Relaxed structures: FeI3O9

In FeI3O9, every Fe atom was replaced by Al or In. Each began in the structure of FeI3O9, and the atoms and the lattice relaxed within its symmetry.

FeI3O9 (P63), spin-polarized, not the ground state, relaxed in PBE (GPAW):
{"group": "P6_3", "cell": {"a": 9.391, "c": 5.329}, "sites": [["Fe", "2b", "1/3", "2/3", 0.8776], ["I", "6c", 0.0252, 0.6813, 0.2619], ["O", "6c", 0.0726, 0.8464, 0.0342], ["O", "6c", 0.1265, 0.5725, 0.0937], ["O", "6c", 0.1911, 0.4732, 0.6494]]}

InI3O9 (P63), relaxed in PBE (GPAW):
{"group": "P6_3", "cell": {"a": 9.711, "c": 5.43}, "sites": [["I", "6c", 0.0239, 0.6808, 0.257], ["In", "2b", "1/3", "2/3", 0.8763], ["O", "6c", 0.078, 0.8455, 0.042], ["O", "6c", 0.119, 0.5715, 0.101], ["O", "6c", 0.1842, 0.4637, 0.6397]]}

AlI3O9 (P63), held on the lattice of FeI3O9, relaxed in PBE (GPAW):
{"group": "P6_3", "cell": {"a": 9.391, "c": 5.329}, "sites": [["Al", "2b", "1/3", "2/3", 0.894], ["I", "6c", 0.0205, 0.6792, 0.2568], ["O", "6c", 0.0474, 0.8275, 0.0107], ["O", "6c", 0.133, 0.5793, 0.097], ["O", "6c", 0.1958, 0.4865, 0.6692]]}
